Relaxed structures: ZrTi

Hydrostatic pressure was applied to ZrTi. The atoms and the lattice relaxed at each pressure.

ZrTi (Pm-3m), unstable to distortion according to a learned potential, relaxed in rSCAN (VASP):
{"group": "Pm-3m", "cell": {"a": 3.413}, "sites": [["Ti", "1b", 0.5, 0.5, 0.5], ["Zr", "1a", 0, 0, 0]]}

ZrTi (Pm-3m), unstable to distortion according to a learned potential, relaxed in PBEsol (SIESTA):
{"group": "Pm-3m", "cell": {"a": 3.376}, "sites": [["Ti", "1b", 0.5, 0.5, 0.5], ["Zr", "1a", 0, 0, 0]]}

ZrTi (Pm-3m), at 5 GPa, relaxed in PBE (Quantum ESPRESSO):
{"group": "Pm-3m", "cell": {"a": 3.364}, "sites": [["Ti", "1b", 0.5, 0.5, 0.5], ["Zr", "1a", 0, 0, 0]]}

ZrTi (Pm-3m), at 5 GPa, relaxed in rSCAN (VASP):
{"group": "Pm-3m", "cell": {"a": 3.354}, "sites": [["Ti", "1b", 0.5, 0.5, 0.5], ["Zr", "1a", 0, 0, 0]]}

ZrTi (Pm-3m), at 5 GPa, relaxed in PBEsol (SIESTA):
{"group": "Pm-3m", "cell": {"a": 3.326}, "sites": [["Ti", "1b", 0.5, 0.5, 0.5], ["Zr", "1a", 0, 0, 0]]}

ZrTi (Pm-3m), at 10 GPa, relaxed in PBE (Quantum ESPRESSO):
{"group": "Pm-3m", "cell": {"a": 3.317}, "sites": [["Ti", "1b", 0.5, 0.5, 0.5], ["Zr", "1a", 0, 0, 0]]}

ZrTi (Pm-3m), at 10 GPa, relaxed in rSCAN (VASP):
{"group": "Pm-3m", "cell": {"a": 3.309}, "sites": [["Ti", "1b", 0.5, 0.5, 0.5], ["Zr", "1a", 0, 0, 0]]}

ZrTi (Pm-3m), at 10 GPa, relaxed in PBEsol (SIESTA):
{"group": "Pm-3m", "cell": {"a": 3.283}, "sites": [["Ti", "1b", 0.5, 0.5, 0.5], ["Zr", "1a", 0, 0, 0]]}

ZrTi (Pm-3m), at 15 GPa, relaxed in PBE (Quantum ESPRESSO):
{"group": "Pm-3m", "cell": {"a": 3.276}, "sites": [["Ti", "1b", 0.5, 0.5, 0.5], ["Zr", "1a", 0, 0, 0]]}

ZrTi (Pm-3m), at 15 GPa, relaxed in rSCAN (VASP):
{"group": "Pm-3m", "cell": {"a": 3.27}, "sites": [["Ti", "1b", 0.5, 0.5, 0.5], ["Zr", "1a", 0, 0, 0]]}

ZrTi (Pm-3m), at 15 GPa, relaxed in PBEsol (SIESTA):
{"group": "Pm-3m", "cell": {"a": 3.245}, "sites": [["Ti", "1b", 0.5, 0.5, 0.5], ["Zr", "1a", 0, 0, 0]]}
